Magnetic moments of LaVCuGe (Pnma)

The starting structure is that of LiLaGe2 (Pnma), with the Ge on one of its sites replaced by V, and Li replaced by Cu.

VASP relaxed the atoms and the lattice in PBE, with PBE PAW potentials (V_pv, Cu, Ge_d, La), a 520 eV cutoff, Gaussian smearing of 0.1 eV and 4×6×2 k-points along the computed cell's own vectors. The spins are collinear and spin–orbit coupling is left out, so no moment has an orbital part. An atom's moment is the part within a sphere round it, so the atoms' moments needn't add up to the cell's. In a test, such moments on V to Ni lay typically 0.2 to 0.4 μB from measured ordered moments. In a test, a search of spin orders like the one below ended with antiparallel spins for three in four known antiferromagnets, and with parallel ones for seven in eight ferromagnets.

Computing times, on virtual CPUs of a shared Intel Xeon server
Method | k-points | Work | Runs | Total CPU time
PBE (VASP) | 4×6×2 | 1 cell of 16 atoms, relaxed | 5 | 4.6 h
A total includes any relaxation, mostly from another method's geometry, and further runs for band edges, spin states, other properties or references, whose cells and meshes can differ.

A machine-learned potential finds that the relaxed structure, once disturbed, distorts and gains about 93 meV per atom or more. The atoms moved far, or the cell changed much in shape, as it relaxed. So its bonds may not be those of the starting structure. The PBE formation energy is against the pure elements, each relaxed by the same method, and has no fitted corrections. In a test on known compounds, such values lay typically 0.05 eV per atom from measured enthalpies, and over 0.18 in one case of ten. It doesn't show whether the crystal is stable against other compounds.

Net spin moment of the 16-atom cell: PBE gives 11.05 μB
Formation energy: PBE gives −0.087 eV/atom
Volume: PBE gives 20.50 Å³ per atom

In PBE the state given has parallel spins, and no gap or one of under 0.1 eV. Its spins started with sizes of 2.5 μB on V. The crystal was first relaxed from a start with parallel spins, and two other patterns of signs were then tried at that geometry. The first state is the one given. The nearest other had antiparallel spins that cancel, and lay 10 meV per atom of V above it. An order that wasn't tried may lie lower. The relaxation kept the symmetry of the atoms and their starting spins. Any distortions of under 0.02 Å were then averaged out.

The crystal is orthorhombic (Pnma). Its 16-atom cell in fractional coordinates:
a, b, c = 6.773, 4.236, 11.434 Å; α, β, γ = 90°, 90°, 90°
V 0.1558 0.25 0.3026
V 0.6558 0.25 0.1974
V 0.8442 0.75 0.6974
V 0.3442 0.75 0.8026
Cu 0.4992 0.25 0.4083
Cu 0.9992 0.25 0.0917
Cu 0.5008 0.75 0.5917
Cu 0.0008 0.75 0.9083
Ge 0.7073 0.25 0.5935
Ge 0.2073 0.25 0.9065
Ge 0.2927 0.75 0.4065
Ge 0.7927 0.75 0.0935
La 0.6779 0.25 0.8849
La 0.1779 0.25 0.6151
La 0.3221 0.75 0.1151
La 0.8221 0.75 0.3849

Spin moments in μB, in the same order of atoms:
PBE: 2.23 2.23 2.23 2.23 0.03 0.03 0.03 0.03 −0.08 −0.08 −0.08 −0.08 0.10 0.10 0.10 0.10